Relaxed structures: MgCdHf2O6

Shear strain was applied to MgCdHf2O6 between [0001] and [11-20]. The strain is the decrease of the right angle between them, in hundredths of a radian. Only the atoms relaxed in the strained cells.

MgCdHf2O6 (R3), relaxed in PBEsol (VASP):
{"group": "R3", "cell": {"a": 5.402, "c": 14.352}, "sites": [["Cd", "3a", 0, 0, 0.368], ["Hf", "3a", 0, 0, 0.1506], ["Hf", "3a", 0, 0, 0.8543], ["Mg", "3a", 0, 0, 0.6441], ["O", "9b", 0.001, 0.6894, 0.2431], ["O", "9b", 0.0272, 0.4021, 0.4179]]}

MgCdHf2O6 (R3), relaxed in PBE (CP2K):
{"group": "R3", "cell": {"a": 5.451, "c": 14.573}, "sites": [["Cd", "3a", 0, 0, 0.6301], ["Hf", "3a", 0, 0, 0.146], ["Hf", "3a", 0, 0, 0.8495], ["Mg", "3a", 0, 0, 0.3578], ["O", "9b", 0.0032, 0.6908, 0.7581], ["O", "9b", 0.07, 0.3587, 0.9142]]}

MgCdHf2O6 (R3), +1.12% shear strain between [0001] and [11-20], relaxed in PBEsol (VASP):
10
Lattice="-4.7689 2.6743 1.5595 -4.7841 -0.0268 -3.119 -4.7992 -2.7279 1.5595" pbc="T T T"
O -8.347 0.901 -1.877
O -6.086 -1.062 -1.553
O -6.066 1.819 -0.107
Hf -12.191 -0.069 0
Cd -9.07 -0.045 0.001
Mg -5.108 -0.033 -0.001
Hf -2.091 -0.012 0
O -8.37 -2.143 0.128
O -6.086 -0.879 1.658
O -8.345 1.121 1.751

MgCdHf2O6 (R3), +1.12% shear strain between [0001] and [11-20], relaxed in PBE (CP2K):
10
Lattice="-4.843 2.6987 1.5737 -4.8584 -0.027 -3.1474 -4.8737 -2.7528 1.5737" pbc="T T T"
O -8.457 0.922 -1.899
O -6.195 -1.075 -1.588
O -6.177 1.853 -0.099
Hf -12.38 -0.07 0
Cd -9.183 -0.044 0.001
Mg -5.216 -0.034 -0.002
Hf -2.128 -0.012 0
O -8.481 -2.173 0.12
O -6.199 -0.903 1.684
O -8.458 1.131 1.784

MgCdHf2O6 (R3), +2.25% shear strain between [0001] and [11-20], relaxed in PBEsol (VASP):
10
Lattice="-4.7537 2.6473 1.5595 -4.7841 -0.0538 -3.119 -4.8144 -2.7549 1.5595" pbc="T T T"
O -8.34 0.862 -1.874
O -6.093 -1.104 -1.55
O -6.053 1.782 -0.107
Hf -12.191 -0.139 -0.001
Cd -9.069 -0.09 0.002
Mg -5.11 -0.066 -0.001
Hf -2.091 -0.024 0
O -8.386 -2.187 0.128
O -6.094 -0.922 1.654
O -8.335 1.082 1.749

MgCdHf2O6 (R3), +2.25% shear strain between [0001] and [11-20], relaxed in PBE (CP2K):
10
Lattice="-4.8275 2.6714 1.5737 -4.8584 -0.0543 -3.1474 -4.8892 -2.7801 1.5737" pbc="T T T"
O -8.448 0.883 -1.894
O -6.2 -1.118 -1.587
O -6.164 1.814 -0.099
Hf -12.38 -0.14 -0.001
Cd -9.181 -0.089 0.003
Mg -5.219 -0.07 -0.004
Hf -2.129 -0.024 0
O -8.497 -2.216 0.12
O -6.208 -0.946 1.679
O -8.45 1.092 1.782

MgCdHf2O6 (R3), +3.38% shear strain between [0001] and [11-20], relaxed in PBEsol (VASP):
10
Lattice="-4.7384 2.6203 1.5595 -4.7841 -0.0809 -3.119 -4.8297 -2.782 1.5595" pbc="T T T"
O -8.332 0.823 -1.869
O -6.1 -1.146 -1.547
O -6.04 1.744 -0.107
Hf -12.19 -0.209 -0.001
Cd -9.066 -0.136 0.003
Mg -5.112 -0.1 -0.003
Hf -2.092 -0.037 0
O -8.402 -2.232 0.128
O -6.101 -0.964 1.651
O -8.325 1.043 1.746

MgCdHf2O6 (R3), +3.38% shear strain between [0001] and [11-20], relaxed in PBE (CP2K):
10
Lattice="-4.812 2.6442 1.5737 -4.8584 -0.0816 -3.1474 -4.9047 -2.8074 1.5737" pbc="T T T"
O -8.438 0.844 -1.889
O -6.205 -1.161 -1.586
O -6.151 1.775 -0.099
Hf -12.379 -0.211 -0.001
Cd -9.178 -0.135 0.004
Mg -5.223 -0.106 -0.006
Hf -2.13 -0.036 0
O -8.513 -2.26 0.12
O -6.217 -0.989 1.675
O -8.441 1.054 1.781
